Crystal record: Ag2Au6Sn (Imm2)

Ag2Au6Sn was derived from Au8Sn (Immm) by replacing 25% of the Au by Ag in an ordered pattern.

How was it computed?
r2SCAN: meta-GGA DFT (our DFT code), gave the structure
HSE06: hybrid DFT (our DFT code), relaxed for itself
PBEsol: plane-wave DFT (our DFT code), relaxed for itself

Computing times, on virtual CPUs of a shared AMD EPYC server
Method | k-points | One run
r2SCAN (our DFT code) | 8×8×8 | 3.3 min on 1 CPU
PBEsol (our DFT code) | 8×8×8 | 2.2 min on 1 CPU
SCAN (VASP) | 8×8×8 | not given
HSE06 (our DFT code) | 8×8×8 | 2.1 min on 16 CPUs
HSE12s (our DFT code) | 8×8×8 | 2 min on 16 CPUs
One run is the wall time to compute the 9-atom cell from scratch, at fixed geometry with those k-points, plus any analysis of its bands, orbitals and charges, which differs between methods.

r2SCAN: This metal's shear constants change too much with the k-mesh or smearing to give. HSE06 tends to make a metal's bands too wide and its moments too large, so a GGA is often nearer to measurement. The density of states is a broadened average over interpolated bands, and can be 20% or more from the value at the Fermi level itself.

Where are the atoms?
The crystal is orthorhombic (Imm2). Its primitive cell in fractional coordinates:
a, b, c = 6.577, 6.577, 6.577 Å; α, β, γ = 142.95°, 95.8°, 95.78°
Sn 0.9957 0 0.9957
Au 0.3264 0 0.3264
Au 0.6586 0 0.6586
Au 0.336 0.335 0.001
Au 0.666 0.665 0.001
Au 0.6687 0.3324 0.3363
Au 0.0039 0.6676 0.3363
Ag 0.3436 0.6713 0.6723
Ag 0.001 0.3287 0.6723

What does the calculation predict?
Property | r2SCAN | HSE06 | PBEsol
Formation energy (eV/atom) | −0.029 | −0.042 | −0.052
Volume per atom (Å³) | 18.06 | 18.12 | 17.49
Bulk modulus (GPa) | 123 | n/a | 142
Density of states within 0.4 eV of E_F (states/eV per atom) | 0.29 | 0.24 | 0.31

It has no band gap in r2SCAN, and the states at the Fermi level are mainly Au s, Sn p and Au d. It has none in HSE06 or HSE12s either. Local-orbital vdW-DF2 in the program SIESTA disagrees on the volume per atom, giving 21.49 Å³.

What is known of its stability?
At 0 K, PBEsol finds no imaginary vibration at the zone centre. Its r2SCAN energy of mixing from Au8Sn and Ag8Sn in the I4/mmm structure is −39 meV/atom.